Tetragonal KSbHf2O6 from first principles

KSbHf2O6 was derived from NaBiHf2O6 (I-42m; itself made from SrTiO3 by substitution) by replacing Bi by Sb, then replacing Na by K.

The geometry is from PBEsol (VASP, 520 eV cutoff) under symmetry constraints. Single-point runs followed with the hybrid PBE0@PBE (GPAW). Values from the machine-learned potential MACE-MPA-0 follow a separate relaxation.

Computing times, on virtual CPUs of a shared server
Method | k-points | One run
PBEsol (VASP) | 6×6×6 | not given
PBE0@PBE (GPAW) | 3×3×3 | 2.4 min on 4 CPUs
MACE-MPA-0 | n/a | under 1 s on 1 CPU
One run is the wall time to compute the 10-atom cell from scratch, at fixed geometry with those k-points, plus any analysis of its bands, orbitals and charges, which differs between methods.

A machine-learned potential finds that this structure, once disturbed, distorts and gains at least 109 meV per atom. The PBE0@PBE k-mesh misses a band edge, which was reached by a step of 0.82 eV along the PBEsol bands. Spin-orbit coupling is left out of the properties listed below, though the crystal holds Sb.

The crystal is tetragonal (I-42m). Its primitive cell in POSCAR format:
KSbHf2O6
1.0
-2.8104 2.8104 4.1345
2.8104 -2.8104 4.1345
2.8104 2.8104 -4.1345
O K Hf Sb
6 1 2 1
Direct
0.5373 0.5373 0.6357
0.0984 0.4627 0
0.4627 0.0984 0
0.9016 0.9016 0.3643
0.5 0 0.5
0 0.5 0.5
0 0 0
0.75 0.25 0.5
0.25 0.75 0.5
0.5 0.5 0

At 0 K, MACE-MPA-0 finds it unstable, with imaginary vibration at the zone centre (down to 146i cm⁻¹).

Property | Method and value
Band gap (eV) | PBEsol gives 1.85, PBE0@PBE gives 3.65
Formation energy (eV/atom) | PBEsol gives −2.693, MACE-MPA-0 gives −2.732
Volume per atom (Å³) | PBEsol gives 13.06, MACE-MPA-0 gives 13.63
Harmonic-mean electron mass (m_e) | PBEsol gives 0.457

In PBEsol the gap is nearly direct; the valence edge is mainly O p.